Monoclinic PS3F from first principles

The starting structure is a calculated one from the Alexandria database (agm005857218).

VASP relaxed the cell in HSE06+D3, with PBE PAW potentials (F, P, S), a 520 eV cutoff, Gaussian smearing of 0.02 eV, 25% exact exchange screened at 0.2 1/Å, and energies, forces and stresses corrected to twice the k-points along each axis by r2SCAN's change. A copy was also relaxed with r2SCAN+D3(BJ) (VASP) and the machine-learned potential PET-MAD-S 1.6+D3(BJ).

Computing times, on virtual CPUs of a shared Intel Xeon server
Method | k-points | One run
HSE06+D3 (VASP) | 3×3×3 | not given
r2SCAN+D3(BJ) (VASP) | 5×4×5 | not given
HLE17 (VASP) | 5×4×5 | not given
r2SCAN (GPAW) | 5×4×5 | 12 min on 2 CPUs
revPBE0 (VASP) | 3×2×3 | not given
PET-MAD-S 1.6+D3(BJ) | n/a | under 1 s on 1 CPU
One run is the wall time to compute the 10-atom cell from scratch, at fixed geometry with those k-points, plus any analysis of its bands, orbitals and charges, which differs between methods. Semilocal runs correct the energies, forces and stresses of HSE06+D3 (VASP) for a coarse k-mesh, and a single run's time leaves them out.

The formation energy's elemental references include orthorhombic P and the S8 molecule. HSE06+D3 (VASP): In tests on layered crystals, this functional mostly had a layer's own lattice within 1%, but put the layers 2 to 3% too far apart. The HSE06+D3 k-mesh is coarse, which can put its gap about 0.05 eV off.

The crystal is monoclinic (Pc). Its primitive cell in POSCAR format:
PS3F
1.0
0 -4.163 5.1675
6.5504 0 0
0 7.0528 0.0479
F P S
2 2 6
Direct
0.7695 0.2579 0.7258
0.7695 0.7421 0.2258
0.9922 0.1909 0.9915
0.9922 0.8091 0.4915
0.0653 0.1164 0.4632
0.0653 0.8836 0.9632
0.7744 0.2014 0.1167
0.7744 0.7986 0.6167
0.2972 0.3476 0.1655
0.2972 0.6524 0.6655

At 0 K, PET-MAD-S 1.6+D3(BJ) finds a vibration that is very soft or unstable.

Property | HSE06+D3 | r2SCAN+D3(BJ) | PET-MAD-S 1.6+D3(BJ)
Band gap (eV) | 3.39 | 2.40 | n/a
Formation energy (eV/atom) | n/a | −0.798 | −0.810
Volume per atom (Å³) | 24.00 | 22.28 | 22.90
Bulk modulus (GPa) | n/a | n/a | 11
Harmonic-mean electron mass (m_e) | 1.710 | 1.594 | n/a

In HSE06+D3 the gap is indirect.